Relaxed structures: ScZr2MgN

Biaxial strain was applied to ScZr2MgN in the (001) plane. Positive strain is tensile. The atoms and the rest of the lattice relaxed, so that the only stress is the imposed one.

ScZr2MgN (P4/mmm), relaxed in rSCAN (VASP):
{"group": "P4/mmm", "cell": {"a": 4.515, "c": 4.485}, "sites": [["Mg", "1c", 0.5, 0.5, 0], ["N", "1b", 0, 0, 0.5], ["Sc", "1a", 0, 0, 0], ["Zr", "2e", 0, 0.5, 0.5]]}

ScZr2MgN (P4/mmm), relaxed in HISS (our DFT code):
{"group": "P4/mmm", "cell": {"a": 4.499, "c": 4.469}, "sites": [["Mg", "1c", 0.5, 0.5, 0], ["N", "1b", 0, 0, 0.5], ["Sc", "1a", 0, 0, 0], ["Zr", "2e", 0, 0.5, 0.5]]}

ScZr2MgN (P4/mmm), +0.8% biaxial strain in the (001) plane, relaxed in r2SCAN (our DFT code):
{"group": "P4/mmm", "cell": {"a": 4.557, "c": 4.46}, "sites": [["Mg", "1c", 0.5, 0.5, 0], ["N", "1b", 0, 0, 0.5], ["Sc", "1a", 0, 0, 0], ["Zr", "2e", 0, 0.5, 0.5]]}

ScZr2MgN (P4/mmm), +0.8% biaxial strain in the (001) plane, relaxed in PBEsol (our DFT code):
{"group": "P4/mmm", "cell": {"a": 4.519, "c": 4.421}, "sites": [["Mg", "1c", 0.5, 0.5, 0], ["N", "1b", 0, 0, 0.5], ["Sc", "1a", 0, 0, 0], ["Zr", "2e", 0, 0.5, 0.5]]}

ScZr2MgN (P4/mmm), +0.8% biaxial strain in the (001) plane, relaxed in rSCAN (VASP):
{"group": "P4/mmm", "cell": {"a": 4.551, "c": 4.463}, "sites": [["Mg", "1c", 0.5, 0.5, 0], ["N", "1b", 0, 0, 0.5], ["Sc", "1a", 0, 0, 0], ["Zr", "2e", 0, 0.5, 0.5]]}

ScZr2MgN (P4/mmm), +0.8% biaxial strain in the (001) plane, relaxed in HSE06 (our DFT code):
{"group": "P4/mmm", "cell": {"a": 4.539, "c": 4.453}, "sites": [["Mg", "1c", 0.5, 0.5, 0], ["N", "1b", 0, 0, 0.5], ["Sc", "1a", 0, 0, 0], ["Zr", "2e", 0, 0.5, 0.5]]}

ScZr2MgN (P4/mmm), +0.8% biaxial strain in the (001) plane, relaxed in HISS (our DFT code):
{"group": "P4/mmm", "cell": {"a": 4.535, "c": 4.448}, "sites": [["Mg", "1c", 0.5, 0.5, 0], ["N", "1b", 0, 0, 0.5], ["Sc", "1a", 0, 0, 0], ["Zr", "2e", 0, 0.5, 0.5]]}

ScZr2MgN (P4/mmm), +1.6% biaxial strain in the (001) plane, relaxed in r2SCAN (our DFT code):
{"group": "P4/mmm", "cell": {"a": 4.594, "c": 4.438}, "sites": [["Mg", "1c", 0.5, 0.5, 0], ["N", "1b", 0, 0, 0.5], ["Sc", "1a", 0, 0, 0], ["Zr", "2e", 0, 0.5, 0.5]]}

ScZr2MgN (P4/mmm), +1.6% biaxial strain in the (001) plane, relaxed in PBEsol (our DFT code):
{"group": "P4/mmm", "cell": {"a": 4.555, "c": 4.401}, "sites": [["Mg", "1c", 0.5, 0.5, 0], ["N", "1b", 0, 0, 0.5], ["Sc", "1a", 0, 0, 0], ["Zr", "2e", 0, 0.5, 0.5]]}

ScZr2MgN (P4/mmm), +1.6% biaxial strain in the (001) plane, relaxed in rSCAN (VASP):
{"group": "P4/mmm", "cell": {"a": 4.587, "c": 4.442}, "sites": [["Mg", "1c", 0.5, 0.5, 0], ["N", "1b", 0, 0, 0.5], ["Sc", "1a", 0, 0, 0], ["Zr", "2e", 0, 0.5, 0.5]]}

ScZr2MgN (P4/mmm), +1.6% biaxial strain in the (001) plane, relaxed in HSE06 (our DFT code):
{"group": "P4/mmm", "cell": {"a": 4.575, "c": 4.432}, "sites": [["Mg", "1c", 0.5, 0.5, 0], ["N", "1b", 0, 0, 0.5], ["Sc", "1a", 0, 0, 0], ["Zr", "2e", 0, 0.5, 0.5]]}

ScZr2MgN (P4/mmm), +1.6% biaxial strain in the (001) plane, relaxed in HISS (our DFT code):
{"group": "P4/mmm", "cell": {"a": 4.571, "c": 4.428}, "sites": [["Mg", "1c", 0.5, 0.5, 0], ["N", "1b", 0, 0, 0.5], ["Sc", "1a", 0, 0, 0], ["Zr", "2e", 0, 0.5, 0.5]]}

ScZr2MgN (P4/mmm), +2.4% biaxial strain in the (001) plane, relaxed in r2SCAN (our DFT code):
{"group": "P4/mmm", "cell": {"a": 4.63, "c": 4.417}, "sites": [["Mg", "1c", 0.5, 0.5, 0], ["N", "1b", 0, 0, 0.5], ["Sc", "1a", 0, 0, 0], ["Zr", "2e", 0, 0.5, 0.5]]}

ScZr2MgN (P4/mmm), +2.4% biaxial strain in the (001) plane, relaxed in PBEsol (our DFT code):
{"group": "P4/mmm", "cell": {"a": 4.591, "c": 4.38}, "sites": [["Mg", "1c", 0.5, 0.5, 0], ["N", "1b", 0, 0, 0.5], ["Sc", "1a", 0, 0, 0], ["Zr", "2e", 0, 0.5, 0.5]]}

ScZr2MgN (P4/mmm), +2.4% biaxial strain in the (001) plane, relaxed in LDA (VASP):
{"group": "P4/mmm", "cell": {"a": 4.56, "c": 4.341}, "sites": [["Mg", "1c", 0.5, 0.5, 0], ["N", "1b", 0, 0, 0.5], ["Sc", "1a", 0, 0, 0], ["Zr", "2e", 0, 0.5, 0.5]]}

ScZr2MgN (P4/mmm), +2.4% biaxial strain in the (001) plane, relaxed in rSCAN (VASP):
{"group": "P4/mmm", "cell": {"a": 4.623, "c": 4.421}, "sites": [["Mg", "1c", 0.5, 0.5, 0], ["N", "1b", 0, 0, 0.5], ["Sc", "1a", 0, 0, 0], ["Zr", "2e", 0, 0.5, 0.5]]}

ScZr2MgN (P4/mmm), +2.4% biaxial strain in the (001) plane, relaxed in HSE06 (our DFT code):
{"group": "P4/mmm", "cell": {"a": 4.611, "c": 4.412}, "sites": [["Mg", "1c", 0.5, 0.5, 0], ["N", "1b", 0, 0, 0.5], ["Sc", "1a", 0, 0, 0], ["Zr", "2e", 0, 0.5, 0.5]]}

ScZr2MgN (P4/mmm), +2.4% biaxial strain in the (001) plane, relaxed in HISS (our DFT code):
{"group": "P4/mmm", "cell": {"a": 4.607, "c": 4.407}, "sites": [["Mg", "1c", 0.5, 0.5, 0], ["N", "1b", 0, 0, 0.5], ["Sc", "1a", 0, 0, 0], ["Zr", "2e", 0, 0.5, 0.5]]}

ScZr2MgN (P4/mmm), +2.4% biaxial strain in the (001) plane, other dimensions held, relaxed in r2SCAN (our DFT code):
{"group": "P4/mmm", "cell": {"a": 4.63, "c": 4.482}, "sites": [["Mg", "1c", 0.5, 0.5, 0], ["N", "1b", 0, 0, 0.5], ["Sc", "1a", 0, 0, 0], ["Zr", "2e", 0, 0.5, 0.5]]}

ScZr2MgN (P4/mmm), +2.4% biaxial strain in the (001) plane, other dimensions held, relaxed in PBEsol (our DFT code):
{"group": "P4/mmm", "cell": {"a": 4.591, "c": 4.443}, "sites": [["Mg", "1c", 0.5, 0.5, 0], ["N", "1b", 0, 0, 0.5], ["Sc", "1a", 0, 0, 0], ["Zr", "2e", 0, 0.5, 0.5]]}

ScZr2MgN (P4/mmm), +2.4% biaxial strain in the (001) plane, other dimensions held, relaxed in rSCAN (VASP):
{"group": "P4/mmm", "cell": {"a": 4.623, "c": 4.484}, "sites": [["Mg", "1c", 0.5, 0.5, 0], ["N", "1b", 0, 0, 0.5], ["Sc", "1a", 0, 0, 0], ["Zr", "2e", 0, 0.5, 0.5]]}

ScZr2MgN (P4/mmm), +2.4% biaxial strain in the (001) plane, other dimensions held, relaxed in HSE06 (our DFT code):
{"group": "P4/mmm", "cell": {"a": 4.611, "c": 4.474}, "sites": [["Mg", "1c", 0.5, 0.5, 0], ["N", "1b", 0, 0, 0.5], ["Sc", "1a", 0, 0, 0], ["Zr", "2e", 0, 0.5, 0.5]]}

ScZr2MgN (P4/mmm), +2.4% biaxial strain in the (001) plane, other dimensions held, relaxed in HISS (our DFT code):
{"group": "P4/mmm", "cell": {"a": 4.607, "c": 4.469}, "sites": [["Mg", "1c", 0.5, 0.5, 0], ["N", "1b", 0, 0, 0.5], ["Sc", "1a", 0, 0, 0], ["Zr", "2e", 0, 0.5, 0.5]]}
